Trigonal SbGa4PAs4 from first principles

SbGa4PAs4 was built from InGa4PAs4 (R3m; itself made from GaAs by substitution) by replacing In by Sb.

We optimised the atoms and lattice with plane-wave r2SCAN in VASP, keeping the symmetry. For comparison we relaxed it with PBEsol (VASP) and the machine-learned potential PET-MAD-S 1.6.

Computing times, on virtual CPUs of a shared Intel Xeon server
Method | k-points | One run
r2SCAN (VASP) | 10×10×10 | 4.7 min on 8 CPUs
PBEsol (VASP) | 10×10×10 | 2.3 min on 6 CPUs
LAK (VASP) | 10×10×10 | 37 min on 4 CPUs
r2SCAN-L (VASP) | 10×10×10 | 7 min on 4 CPUs
HSE06 (VASP) | 5×5×5 | 64 min on 16 CPUs
PET-MAD-S 1.6 | n/a | under 1 s on 1 CPU
One run is the wall time to compute the 10-atom cell from scratch, at fixed geometry with those k-points, plus any analysis of its bands, orbitals and charges, which differs between methods.

A machine-learned potential finds that this structure, once disturbed, distorts and gains at least 48 meV per atom. The formation energy's elemental references include orthorhombic P. The density of states is a broadened average over interpolated bands, and can be 20% or more from the value at the Fermi level itself.

The crystal is trigonal (R3m). Its primitive cell in JSON:
{"lattice_angstrom": [[1.9779, 3.4258, 0.0], [-1.9779, 3.4258, 0.0], [0.0, -2.2839, 17.8977]], "species": ["P", "Ga", "Ga", "Ga", "Ga", "As", "As", "As", "As", "Sb"], "fractional": [[0.7502, 0.7502, 0.2505], [0.0086, 0.0086, 0.0258], [0.1899, 0.1899, 0.5697], [0.7948, 0.7948, 0.3844], [0.4035, 0.4035, 0.2105], [0.9618, 0.9618, 0.8854], [0.5398, 0.5398, 0.6193], [0.1436, 0.1436, 0.4307], [0.357, 0.357, 0.071], [0.6009, 0.6009, 0.8027]]}

Method | Formation energy (eV/atom) | Volume per atom (Å³) | Density of states at E_F (states/eV per atom)
r2SCAN | −0.246 | 24.25 | 0.30
PBEsol | −0.139 | 23.93 | 0.34
PET-MAD-S 1.6 | −0.256 | 24.22 | n/a

It has no band gap in r2SCAN.

At 0 K, PET-MAD-S 1.6 finds it unstable against strain.